Relaxed structures: ZrNi5

In ZrNi5, one Zr atom in 4 was replaced by Ti, V or Hf. All runs used one cell of 24 atoms, in which the atoms and the lattice relaxed.

V substituting for Zr in ZrNi5 (F-43m), 1 in 4, spin-polarized, relaxed in PBE (VASP):
{"group": "P-43m", "cell": {"a": 6.656}, "sites": [["Ni", "4e", 0.2393, 0.2393, 0.7607], ["Ni", "4e", 0.3754, 0.3754, 0.3754], ["Ni", "12i", 0.1219, 0.1219, 0.3712], ["V", "1a", 0, 0, 0], ["Zr", "3c", 0, 0.5, 0.5]]}

Hf substituting for Zr in ZrNi5 (F-43m), 1 in 4, spin-polarized, relaxed in PBE (VASP):
{"group": "P-43m", "cell": {"a": 6.699}, "sites": [["Hf", "1a", 0, 0, 0], ["Ni", "4e", 0.2486, 0.2486, 0.7514], ["Ni", "4e", 0.3759, 0.3759, 0.3759], ["Ni", "12i", 0.1236, 0.1236, 0.3752], ["Zr", "3c", 0, 0.5, 0.5]]}
